Computed properties of In2GaB3N6 (Cm)

In2GaB3N6 was derived from In2GaAl3N6 (Cm; itself made from AlN by substitution) by replacing Al by B.

The geometry is from PBEsol (VASP, 520 eV cutoff) under symmetry constraints. Values from the machine-learned potential PET-MAD-S 1.6 follow a separate relaxation.

Computing times, on virtual CPUs of a shared server
Method | k-points | One run
PBEsol (VASP) | 8×8×3 | 3.4 min on 1 CPU
revTPSS (VASP) | 8×8×3 | 3.7 min on 4 CPUs
PET-MAD-S 1.6 | n/a | under 1 s on 1 CPU
One run is the wall time to compute the 12-atom cell from scratch, at fixed geometry with those k-points, plus any analysis of its bands, orbitals and charges, which differs between methods.

A machine-learned potential finds that this structure, once disturbed, distorts and gains at least 213 meV per atom.

data_In2GaB3N6
_symmetry_space_group_name_H-M 'Cm'
_symmetry_Int_Tables_number 8
_cell_length_a 11.102
_cell_length_b 2.923
_cell_length_c 7.274
_cell_angle_alpha 90
_cell_angle_beta 104.86
_cell_angle_gamma 90
loop_
_atom_site_label
_atom_site_fract_x
_atom_site_fract_y
_atom_site_fract_z
N1 0.2782 0 0.469
N2 0.3095 0 0.9907
N3 0.9104 0 0.7627
N4 0.9774 0 0.3359
N5 0.5899 0 0.9914
N6 0.6875 0 0.7065
B1 0.7865 0 0.5974
B2 0.721 0 0.9186
B3 0.4313 0 0.8828
Ga1 0.3743 0 0.2712
In1 0.1206 0 0.2081
In2 0.0536 0 0.6259

At 0 K, PET-MAD-S 1.6 finds it unstable against strain.

Property | PBEsol | PET-MAD-S 1.6
Band gap (eV) | 1.44 | n/a
Formation energy (eV/atom) | −0.322 | −0.327
Volume per atom (Å³) | 9.51 | 9.56
Harmonic-mean electron mass (m_e) | 0.334 | n/a
Harmonic-mean hole mass (m_e) | 0.60 | n/a

In PBEsol the gap is direct; the valence edge is mainly N p. Local-orbital PBE in the program CP2K has no result, as it relaxes the crystal to another structure.